Relaxed structures: Bi2TeSe

In Bi2TeSe, one Te atom in 9 (site 3 of 3) was replaced by S or Cl. All runs used one cell of 36 atoms, in which the atoms and the lattice relaxed.

Bi2TeSe (P3m1), relaxed in PBE+D3(BJ) (Quantum ESPRESSO):
{"group": "P3m1", "cell": {"a": 4.319, "c": 23.05}, "sites": [["Bi", "1a", 0, 0, 0.1255], ["Bi", "1a", 0, 0, 0.8818], ["Bi", "1b", "1/3", "2/3", 0.4678], ["Bi", "1b", "1/3", "2/3", 0.7051], ["Bi", "1c", "2/3", "1/3", 0.2829], ["Bi", "1c", "2/3", "1/3", 0.5432], ["Se", "1a", 0, 0, 0.6397], ["Se", "1b", "1/3", "2/3", 0.2052], ["Se", "1b", "1/3", "2/3", 0.9462], ["Te", "1a", 0, 0, 0.3603], ["Te", "1c", "2/3", "1/3", 0.0494], ["Te", "1c", "2/3", "1/3", 0.793]]}

S substituting for Te (site 3 of 3) in Bi2TeSe (P3m1), 1 in 9, relaxed in PBE+D3(BJ) (Quantum ESPRESSO):
{"group": "P31m", "cell": {"a": 7.45, "c": 22.957}, "sites": [["Bi", "1a", 0, 0, 0.2828], ["Bi", "1a", 0, 0, 0.5461], ["Bi", "2b", "1/3", "2/3", 0.2827], ["Bi", "2b", "1/3", "2/3", 0.5455], ["Bi", "3c", 0, 0.3202, 0.7097], ["Bi", "3c", 0, 0.3327, 0.4696], ["Bi", "3c", 0, 0.6667, 0.1239], ["Bi", "3c", 0, 0.6788, 0.8773], ["S", "1a", 0, 0, 0.7933], ["Se", "3c", 0, 0.3335, 0.2043], ["Se", "3c", 0, 0.3444, 0.9423], ["Se", "3c", 0, 0.6542, 0.6436], ["Te", "1a", 0, 0, 0.0469], ["Te", "2b", "1/3", "2/3", 0.0471], ["Te", "2b", "1/3", "2/3", 0.7929], ["Te", "3c", 0, 0.6668, 0.3608]]}

Cl substituting for Te (site 3 of 3) in Bi2TeSe (P3m1), 1 in 9, spin-polarized, relaxed in PBE+D3(BJ) (Quantum ESPRESSO):
{"group": "P31m", "cell": {"a": 7.499, "c": 22.927}, "sites": [["Bi", "1a", 0, 0, 0.2829], ["Bi", "1a", 0, 0, 0.5453], ["Bi", "2b", "1/3", "2/3", 0.2829], ["Bi", "2b", "1/3", "2/3", 0.5432], ["Bi", "3c", 0, 0.3299, 0.7053], ["Bi", "3c", 0, 0.3306, 0.4684], ["Bi", "3c", 0, 0.665, 0.8805], ["Bi", "3c", 0, 0.6674, 0.1258], ["Cl", "1a", 0, 0, 0.7947], ["Se", "3c", 0, 0.3346, 0.2055], ["Se", "3c", 0, 0.3418, 0.9435], ["Se", "3c", 0, 0.6529, 0.6413], ["Te", "1a", 0, 0, 0.049], ["Te", "2b", "1/3", "2/3", 0.0501], ["Te", "2b", "1/3", "2/3", 0.7917], ["Te", "3c", 0, 0.6675, 0.3604]]}
